Trigonal CsKGe2Sb2 from first principles

CsKGe2Sb2 was modelled from CsKPb2As2 (P3m1) by replacing Pb by Ge, then replacing As by Sb.

We optimised the atoms and lattice with plane-wave r2SCAN in VASP, keeping the symmetry. We then ran the hybrid HSE06 (PySCF) on the result. For comparison we relaxed it with PBEsol (GPAW) and the machine-learned potential PET-OMat-S.

Computing times, on virtual CPUs of a shared Intel Xeon server
Method | k-points | One run
r2SCAN (VASP) | 7×7×2 | not given
PBEsol (GPAW) | 7×7×2 | 1.7 min on 2 CPUs
LAK (VASP) | 7×7×2 | not given
SCAN0 (VASP) | 4×4×1 | not given
HSE06 (PySCF) | 4×4×1 | not given
PET-OMat-S | n/a | under 1 s on 1 CPU
One run is the wall time to compute the 6-atom cell from scratch, at fixed geometry with those k-points, plus any analysis of its bands, orbitals and charges, which differs between methods.

The HSE06 k-mesh misses a band edge, which was reached by a step of 0.08 eV along the r2SCAN bands. Spin-orbit coupling is left out of the properties listed below, though the crystal holds Sb. Optical values are for the mean permittivity over polarisations, from direct transitions, broadened by 0.1 eV or more, and lack excitons, local fields and phonons. They have a k-mesh of their own (12×12×4), which can leave them a few per cent off. For HSE06 they come from the transitions of r2SCAN, all moved by the difference between the direct gaps, which can jump by a few tenths of an eV where that gap changes its k-point or its bands. The onset of absorption is not the band gap. In tests on known crystals, it was typically 23% too low in PBEsol and 8% too low in r2SCAN, but 9% too high with the hybrid HSE06.

Property | r2SCAN | HSE06 | PBEsol | PET-OMat-S
Band gap (eV) | 0.36 | 0.51 | 0.18 | n/a
Formation energy (eV/atom) | −0.322 | n/a | −0.249 | −0.243
Volume per atom (Å³) | 34.34 | n/a | 33.19 | 35.46
Onset of strong absorption (10 per μm), in eV | 1.62 | 1.74 | 1.38 | n/a
Reflectance at 589 nm (%) | 36.4 | 36.9 | 42.1 | n/a
Refractive index at 589 nm | 3.73 | 3.78 | 4.23 | n/a

In r2SCAN the gap is indirect; the valence edge is mainly Sb p and Ge p. SCAN0 typically makes a semiconductor's gap 0.7 eV too wide. The hybrid SCAN0 in the program VASP disagrees on the band gap, giving 1.19 eV.

At 0 K, PBEsol finds no imaginary vibration at the zone centre.

{"space_group": "P3m1 (No. 156)", "abc_angstrom": [4.2, 4.2, 13.489], "angles": [90, 90, 120], "sites": [["K", "1b", 0.3333, 0.6667, 0.4754], ["Sb", "1a", 0, 0, 0.6712], ["Sb", "1b", 0.3333, 0.6667, 0.1966], ["Cs", "1a", 0, 0, 0.9752], ["Ge", "1c", 0.6667, 0.3333, 0.293], ["Ge", "1c", 0.6667, 0.3333, 0.7672]]}